Relaxed structures: CuBS2

In CuBS2, one B atom in 10 was replaced by Ni or Hg. All runs used one cell of 40 atoms, in which the atoms and the lattice relaxed.

Ni substituting for B in CuBS2 (I-42d), 1 in 10, spin-polarized, relaxed in r2SCAN:
{"group": "I-4", "cell": {"a": 11.177, "c": 9.205}, "sites": [["B", "2a", 0, 0, 0], ["B", "8g", 0.1024, 0.8018, 0.7482], ["B", "8g", 0.1064, 0.296, 0.509], ["Cu", "2b", 0, 0, 0.5], ["Cu", "2d", 0, 0.5, 0.75], ["Cu", "8g", 0.0961, 0.8011, 0.2433], ["Cu", "8g", 0.0992, 0.2999, 0.9941], ["Ni", "2c", 0, 0.5, 0.25], ["S", "8g", 0.0264, 0.138, 0.8738], ["S", "8g", 0.0375, 0.6735, 0.6283], ["S", "8g", 0.0676, 0.639, 0.1061], ["S", "8g", 0.0707, 0.161, 0.3773], ["S", "8g", 0.2359, 0.744, 0.868]]}

Ni substituting for B in CuBS2 (I-42d), 1 in 10, spin-polarized, relaxed in PBEsol:
{"group": "I-4", "cell": {"a": 11.063, "c": 9.175}, "sites": [["B", "2a", 0, 0, 0], ["B", "8g", 0.1026, 0.8019, 0.7484], ["B", "8g", 0.106, 0.2961, 0.509], ["Cu", "2b", 0, 0, 0.5], ["Cu", "2d", 0, 0.5, 0.75], ["Cu", "8g", 0.0963, 0.8007, 0.2431], ["Cu", "8g", 0.0996, 0.2997, 0.9936], ["Ni", "2c", 0, 0.5, 0.25], ["S", "8g", 0.0271, 0.1383, 0.8735], ["S", "8g", 0.038, 0.6727, 0.6283], ["S", "8g", 0.0667, 0.6388, 0.1064], ["S", "8g", 0.0697, 0.161, 0.3772], ["S", "8g", 0.2366, 0.7446, 0.8683]]}

Ni substituting for B in CuBS2 (I-42d), 1 in 10, spin-polarized, relaxed in r2SCAN+rVV10:
{"group": "I-4", "cell": {"a": 11.141, "c": 9.179}, "sites": [["B", "2a", 0, 0, 0], ["B", "8g", 0.1024, 0.8018, 0.7483], ["B", "8g", 0.1063, 0.2959, 0.5091], ["Cu", "2b", 0, 0, 0.5], ["Cu", "2d", 0, 0.5, 0.75], ["Cu", "8g", 0.096, 0.8011, 0.2434], ["Cu", "8g", 0.0994, 0.2999, 0.994], ["Ni", "2c", 0, 0.5, 0.25], ["S", "8g", 0.0266, 0.1382, 0.8738], ["S", "8g", 0.0377, 0.6733, 0.6283], ["S", "8g", 0.0674, 0.6391, 0.1061], ["S", "8g", 0.0704, 0.1609, 0.3773], ["S", "8g", 0.2362, 0.7442, 0.868]]}

Hg substituting for B in CuBS2 (I-42d), 1 in 10, relaxed in r2SCAN:
{"group": "I-4", "cell": {"a": 11.239, "c": 9.327}, "sites": [["B", "2a", 0, 0, 0], ["B", "8g", 0.1037, 0.8036, 0.7475], ["B", "8g", 0.1101, 0.2926, 0.5144], ["Cu", "2b", 0, 0, 0.5], ["Cu", "2d", 0, 0.5, 0.75], ["Cu", "8g", 0.0947, 0.803, 0.2431], ["Cu", "8g", 0.1044, 0.2983, 0.9853], ["Hg", "2c", 0, 0.5, 0.25], ["S", "8g", 0.0248, 0.1359, 0.8714], ["S", "8g", 0.036, 0.6754, 0.6311], ["S", "8g", 0.0705, 0.1615, 0.3789], ["S", "8g", 0.0706, 0.6535, 0.0874], ["S", "8g", 0.2404, 0.7471, 0.864]]}

Hg substituting for B in CuBS2 (I-42d), 1 in 10, relaxed in PBEsol:
{"group": "I-4", "cell": {"a": 11.132, "c": 9.289}, "sites": [["B", "2a", 0, 0, 0], ["B", "8g", 0.1039, 0.8034, 0.748], ["B", "8g", 0.1095, 0.2922, 0.5142], ["Cu", "2b", 0, 0, 0.5], ["Cu", "2d", 0, 0.5, 0.75], ["Cu", "8g", 0.0949, 0.8032, 0.2432], ["Cu", "8g", 0.1049, 0.2983, 0.9845], ["Hg", "2c", 0, 0.5, 0.25], ["S", "8g", 0.0252, 0.1363, 0.8713], ["S", "8g", 0.0363, 0.6746, 0.6312], ["S", "8g", 0.0697, 0.1613, 0.3787], ["S", "8g", 0.0699, 0.6543, 0.0876], ["S", "8g", 0.241, 0.7475, 0.8647]]}

Hg substituting for B in CuBS2 (I-42d), 1 in 10, relaxed in r2SCAN+rVV10:
{"group": "I-4", "cell": {"a": 11.202, "c": 9.3}, "sites": [["B", "2a", 0, 0, 0], ["B", "8g", 0.1037, 0.8036, 0.7477], ["B", "8g", 0.11, 0.2925, 0.5145], ["Cu", "2b", 0, 0, 0.5], ["Cu", "2d", 0, 0.5, 0.75], ["Cu", "8g", 0.0945, 0.8028, 0.2433], ["Cu", "8g", 0.1047, 0.2984, 0.985], ["Hg", "2c", 0, 0.5, 0.25], ["S", "8g", 0.0251, 0.136, 0.8713], ["S", "8g", 0.036, 0.6752, 0.6312], ["S", "8g", 0.0703, 0.1615, 0.379], ["S", "8g", 0.0704, 0.6536, 0.0873], ["S", "8g", 0.2407, 0.7473, 0.864]]}
